CaNiPdGeSi (P4/nmm)

This crystal was modelled from CaPt2GeSi (P4/nmm) by replacing Pt by Ni, then making a 1 + 1 superlattice of Ni and Pd (110) planes (on the ordered crystal's own axes).

How was it computed?
The geometry is from r2SCAN (our DFT code, 500 eV cutoff) under symmetry constraints. Values from the hybrid HSE06 (our DFT code), PBEsol (our DFT code) and the machine-learned potential MACE-MPA-0 follow a separate relaxation.

Computing times, on virtual CPUs of a shared AMD EPYC server
Method | k-points | One run
r2SCAN (our DFT code) | 8×8×3 | 47 s on 1 CPU
r2SCAN (VASP) | 8×8×3 | not given
PBEsol (our DFT code) | 8×8×3 | 26 s on 1 CPU
MS-PBEl (VASP) | 8×8×3 | not given
r2SCAN (our DFT code, second run) | 8×8×3 | 34 s on 1 CPU
HISS (our DFT code) | 8×8×3 | 54 s on 6 CPUs
HSE06 (our DFT code) | 8×8×3 | 52 s on 6 CPUs
MACE-MPA-0 | n/a | under 1 s on 1 CPU
PBEsol+DMFT (w2dynamics) | 8×8×4 | not given
One run is the wall time to compute the 10-atom cell from scratch, at fixed geometry with those k-points, plus any analysis of its bands, orbitals and charges, which differs between methods. DMFT's k-points and times are for primitive cells, which can have fewer atoms, and one run covers its bands and all the iterations of its loop.

The properties listed below are for a state with no moment on Ni. HSE06 tends to make a metal's bands too wide and its moments too large, so a GGA is often nearer to measurement. The density of states is a broadened average over interpolated bands, and can be 20% or more from the value at the Fermi level itself.

Where are the atoms?
The crystal is tetragonal (P4/nmm). Its primitive cell in fractional coordinates:
a, b, c = 4.131, 4.131, 9.724 Å; α, β, γ = 90°, 90°, 90°
Si 0 0.5 0.861
Si 0.5 0 0.139
Ca 0 0.5 0.2576
Ca 0.5 0 0.7424
Ge 0 0 0.5
Ge 0.5 0.5 0.5
Pd 0 0 0
Pd 0.5 0.5 0
Ni 0 0.5 0.6278
Ni 0.5 0 0.3722

What is known of its stability?
At 0 K, MACE-MPA-0 finds no imaginary vibration in a supercell of 40 atoms.

What does the calculation predict?
Property | r2SCAN | HSE06 | PBEsol | MACE-MPA-0
Formation energy (eV/atom) | −0.673 | −0.681 | −0.713 | −0.670
Volume per atom (Å³) | 16.59 | 16.61 | 16.29 | 17.09
Bulk modulus (GPa) | n/a | n/a | 114 | 90
Density of states within 0.4 eV of E_F (states/eV per atom) | 0.49 | 0.40 | 0.51 | n/a
Shear modulus (GPa) | n/a | n/a | 45 | 35
Debye temperature from elasticity (K) | n/a | n/a | 353 | 316

It has no band gap in r2SCAN. It has none in HISS or HSE06 either. Dynamical mean-field theory (PBEsol+DMFT in w2dynamics; U = 8.5 eV and J = 0.93 eV on Ni d; U = 5.1 eV and J = 0.7 eV on Pd d) describes the paramagnet at 600 K. Such results depend on U and J. The paramagnet is a Fermi liquid. It has a mass enhancement of 1.1 and no large unscreened d moment.